Relaxed structures: ZrTi2Nb2N5

In ZrTi2Nb2N5, every Ti atom was replaced by Cr, Mo, Ru or Hf. Each began in the structure of ZrTi2Nb2N5, and the atoms and the lattice relaxed within its symmetry.

ZrHf2Nb2N5 (Imm2), held on the lattice of ZrTi2Nb2N5, relaxed in PBE:
{"group": "Imm2", "cell": {"a": 3.092, "b": 4.403, "c": 15.595}, "sites": [["Hf", "2a", 0, 0, 0.1995], ["Hf", "2a", 0, 0, 0.8035], ["N", "2b", 0, 0.5, 0.202], ["N", "2b", 0, 0.5, 0.4016], ["N", "2b", 0, 0.5, 0.6004], ["N", "2b", 0, 0.5, 0.7993], ["N", "2b", 0, 0.5, 0.9967], ["Nb", "2a", 0, 0, 0.0002], ["Nb", "2a", 0, 0, 0.4001], ["Zr", "2a", 0, 0, 0.5967]]}
